Monoclinic CdHgV2O7 from first principles

CdHgV2O7 was built from CdZnV2O7 (C2; itself made from Cd2V2O7 by substitution) by replacing Zn by Hg.

GPAW relaxed the cell in LDA, with GPAW's LDA PAW data sets, plane waves to 800 eV, Gaussian smearing of 0.02 eV. That geometry also served for the hybrid r2SCANh (VASP). A copy was also relaxed with the machine-learned potential SevenNet-l3i5.

Computing times, on virtual CPUs of a shared server
Method | k-points | One run
LDA (GPAW) | 5×5×6 | 3 min on 8 CPUs
r2SCAN (VASP) | 5×5×6 | not given
r2SCANh (VASP) | 3×3×3 | not given
SevenNet-l3i5 | n/a | under 1 s on 1 CPU
One run is the wall time to compute the 11-atom cell from scratch, at fixed geometry with those k-points, plus any analysis of its bands, orbitals and charges, which differs between methods.

The r2SCANh k-mesh misses a band edge, which was reached by a step of 0.37 eV along the LDA bands. Spin-orbit coupling is left out of the properties listed below, though the crystal holds Hg. In LDA, the conduction edge lies off the points of symmetry and was only roughly located, which at times puts the electron mass 10% or more off.

The crystal is monoclinic (C2). Its primitive cell in POSCAR format:
CdHgV2O7
1.0
-5.6312 -0.1019 -0.0076
1.3895 -5.458 -0.0076
0.6717 0.8805 4.8392
O V Hg Cd
7 2 1 1
Direct
0.9318 0.6194 0.2706
0.3806 0.0682 0.7294
0.0931 0.408 0.7225
0.592 0.9069 0.2775
0.9826 0.0174 0
0.6081 0.5998 0.7881
0.4002 0.3919 0.2119
0.2246 0.2283 0.9125
0.7717 0.7754 0.0875
0.7055 0.2945 0.5
0.3098 0.6902 0.5

Property | Method and value
Band gap (eV) | LDA gives 1.97, r2SCANh gives 3.13
Formation energy (eV/atom) | LDA gives −2.045
Volume per atom (Å³) | LDA gives 13.58, SevenNet-l3i5 gives 15.30
Bulk modulus (GPa) | SevenNet-l3i5 gives 72
Harmonic-mean electron mass (m_e) | LDA gives 1.303

In LDA the gap is indirect; the valence edge is mainly O p; the conduction edge is mainly V d.

At 0 K, SevenNet-l3i5 finds no imaginary vibration in a supercell of 22 atoms.